Relaxed structures: CdAgPO4

Biaxial strain was applied to CdAgPO4 in the (001) plane. Positive strain is tensile. Indices refer to the conventional cell of the ordered crystal (Cmcm). The atoms and the rest of the lattice relaxed, so that the only stress is the imposed one.

CdAgPO4 (Cmcm), -0.5% biaxial strain in the (001) plane, relaxed in PBEsol (VASP):
{"group": "Cmcm", "cell": {"a": 5.539, "b": 8.998, "c": 6.912}, "sites": [["Ag", "4c", 0, 0.3154, 0.75], ["Cd", "4a", 0, 0, 0], ["O", "8f", 0, 0.2436, 0.0672], ["O", "8g", 0.2274, 0.4465, 0.25], ["P", "4c", 0, 0.3414, 0.25]]}

CdAgPO4 (Cmcm), -1% biaxial strain in the (001) plane, relaxed in PBEsol (VASP):
{"group": "Cmcm", "cell": {"a": 5.512, "b": 8.953, "c": 6.951}, "sites": [["Ag", "4c", 0, 0.3144, 0.75], ["Cd", "4a", 0, 0, 0], ["O", "8f", 0, 0.244, 0.0679], ["O", "8g", 0.2285, 0.4473, 0.25], ["P", "4c", 0, 0.3417, 0.25]]}

CdAgPO4 (Cmcm), -1.5% biaxial strain in the (001) plane, relaxed in PBEsol (VASP):
{"group": "Cmcm", "cell": {"a": 5.484, "b": 8.908, "c": 6.991}, "sites": [["Ag", "4c", 0, 0.3132, 0.75], ["Cd", "4a", 0, 0, 0], ["O", "8f", 0, 0.2445, 0.0685], ["O", "8g", 0.2295, 0.4482, 0.25], ["P", "4c", 0, 0.342, 0.25]]}

CdAgPO4 (Cmcm), -1.5% biaxial strain in the (001) plane, other dimensions held, relaxed in PBEsol (VASP):
{"group": "Cmcm", "cell": {"a": 5.484, "b": 8.908, "c": 6.876}, "sites": [["Ag", "4c", 0, 0.3141, 0.75], ["Cd", "4a", 0, 0, 0], ["O", "8f", 0, 0.2444, 0.0665], ["O", "8g", 0.2288, 0.4486, 0.25], ["P", "4c", 0, 0.3426, 0.25]]}
